Relaxed structures: W3N

Hydrostatic pressure was applied to W3N. The atoms and the lattice relaxed at each pressure.

W3N (P6322), at 3 GPa, relaxed in r2SCAN (VASP):
{"group": "P6_322", "cell": {"a": 5.073, "c": 4.728}, "sites": [["N", "2d", "1/3", "2/3", 0.75], ["W", "6g", 0, 0.3196, 0.5]]}

W3N (P6322), at 3 GPa, relaxed in PBEsol (VASP):
{"group": "P6_322", "cell": {"a": 5.049, "c": 4.711}, "sites": [["N", "2d", "1/3", "2/3", 0.75], ["W", "6g", 0, 0.3215, 0.5]]}

W3N (P6322), at 6 GPa, relaxed in r2SCAN (VASP):
{"group": "P6_322", "cell": {"a": 5.06, "c": 4.715}, "sites": [["N", "2d", "1/3", "2/3", 0.75], ["W", "6g", 0, 0.3196, 0.5]]}

W3N (P6322), at 6 GPa, relaxed in PBEsol (VASP):
{"group": "P6_322", "cell": {"a": 5.035, "c": 4.698}, "sites": [["N", "2d", "1/3", "2/3", 0.75], ["W", "6g", 0, 0.3214, 0.5]]}

W3N (P6322), at 12 GPa, relaxed in r2SCAN (VASP):
{"group": "P6_322", "cell": {"a": 5.033, "c": 4.692}, "sites": [["N", "2d", "1/3", "2/3", 0.75], ["W", "6g", 0, 0.3196, 0.5]]}

W3N (P6322), at 12 GPa, relaxed in PBEsol (VASP):
{"group": "P6_322", "cell": {"a": 5.01, "c": 4.675}, "sites": [["N", "2d", "1/3", "2/3", 0.75], ["W", "6g", 0, 0.3212, 0.5]]}
